Relaxed structures: Cd4SiS6

Shear strain was applied to Cd4SiS6 between [010] and [001]. The strain is the decrease of the right angle between them, in hundredths of a radian. Only the atoms relaxed in the strained cells.

Cd4SiS6 (Cc), relaxed in PBEsol (Quantum ESPRESSO):
{"group": "Cc", "cell": {"a": 12.307, "b": 7.035, "c": 12.319, "beta": 110.48}, "sites": [["Cd", "4a", 0.0007, 0.1107, 0.5001], ["Cd", "4a", 0.0283, 0.3941, 0.8127], ["Cd", "4a", 0.186, 0.0776, 0.308], ["Cd", "4a", 0.3162, 0.3047, 0.6516], ["S", "4a", 0.0071, 0.251, 0.3143], ["S", "4a", 0.0685, 0.2406, 0.0127], ["S", "4a", 0.133, 0.229, 0.694], ["S", "4a", 0.2939, 0.4733, 0.9806], ["S", "4a", 0.3242, 0.0148, 0.5151], ["S", "4a", 0.3263, 0.2757, 0.2447], ["Si", "4a", 0.2515, 0.23, 0.0624]]}

Cd4SiS6 (Cc), +1.5% shear strain between [010] and [001], relaxed in PBEsol (Quantum ESPRESSO):
22
Lattice="-3.5012 2.1257 -5.765 3.5334 2.1784 -5.765 -0.0924 -12.3187 0.0022" pbc="T T T"
Cd 0.506 -5.026 -9.397
Cd -0.539 1.143 -9.372
Si 1.559 -8.323 -8.627
Si -1.63 -2.174 -8.63
Cd -2.212 -7.521 -7.883
Cd 2.121 -1.336 -7.883
S -0.158 -9.224 -7.781
S 1.89 -6.4 -7.765
S 0.098 -3.064 -7.801
S -1.942 -0.25 -7.769
Cd 2.741 2.165 -5.766
S -1.802 -6.341 -5.683
Cd -2.781 -4.023 -5.748
S 1.748 -0.15 -5.683
Cd 0.695 -6.415 -5.436
Cd -0.749 -0.297 -5.441
S -1.914 -10.326 -4.972
S 1.782 -4.126 -4.975
S 1.847 -8.331 -4.225
S -1.92 -2.208 -4.236
S 0.168 -5.503 -2.375
S -0.163 0.639 -2.376

Cd4SiS6 (Cc), +3% shear strain between [010] and [001], relaxed in PBEsol (Quantum ESPRESSO):
22
Lattice="-3.485 2.0993 -5.765 3.5496 2.2048 -5.765 -0.1847 -12.3187 0.0022" pbc="T T T"
Cd 0.466 -5.031 -9.41
Cd -0.531 1.147 -9.361
Si 1.5 -8.318 -8.627
Si -1.64 -2.179 -8.63
Cd -2.281 -7.534 -7.884
Cd 2.1 -1.322 -7.883
S -0.212 -9.224 -7.772
S 1.84 -6.395 -7.763
S 0.093 -3.065 -7.811
S -1.941 -0.255 -7.769
Cd 2.743 2.18 -5.774
S -1.852 -6.358 -5.684
Cd -2.825 -4.038 -5.74
S 1.744 -0.134 -5.682
Cd 0.645 -6.394 -5.433
Cd -0.752 -0.317 -5.441
S -2.003 -10.345 -4.97
S 1.74 -4.106 -4.975
S 1.786 -8.313 -4.22
S -1.932 -2.227 -4.242
S 0.148 -5.493 -2.375
S -0.139 0.631 -2.375

Cd4SiS6 (Cc), +4.5% shear strain between [010] and [001], relaxed in PBEsol (Quantum ESPRESSO):
22
Lattice="-3.4689 2.0729 -5.765 3.5657 2.2312 -5.7651 -0.2771 -12.3187 0.0022" pbc="T T T"
Cd 0.424 -5.04 -9.426
Cd -0.523 1.152 -9.349
Si 1.441 -8.312 -8.625
Si -1.649 -2.185 -8.63
Cd -2.35 -7.548 -7.884
Cd 2.081 -1.306 -7.884
S -0.267 -9.225 -7.765
S 1.787 -6.39 -7.759
S 0.09 -3.065 -7.826
S -1.94 -0.26 -7.77
Cd 2.746 2.195 -5.781
S -1.904 -6.375 -5.685
Cd -2.87 -4.053 -5.732
S 1.741 -0.118 -5.682
Cd 0.591 -6.374 -5.429
Cd -0.754 -0.334 -5.44
S -2.09 -10.361 -4.968
S 1.696 -4.086 -4.976
S 1.722 -8.297 -4.215
S -1.944 -2.245 -4.25
S 0.13 -5.483 -2.374
S -0.116 0.622 -2.374
